Relaxed structures: Tl2ClI

In Tl2ClI, every Tl atom was replaced by K or In. Each began in the structure of Tl2ClI, and the atoms and the lattice relaxed within its symmetry.

K2ClI (P4/mmm), held on the lattice of Tl2ClI, relaxed in r2SCAN:
{"group": "P4/mmm", "cell": {"a": 4.805, "c": 6.812}, "sites": [["Cl", "1c", 0.5, 0.5, 0], ["I", "1b", 0, 0, 0.5], ["K", "1a", 0, 0, 0], ["K", "1d", 0.5, 0.5, 0.5]]}
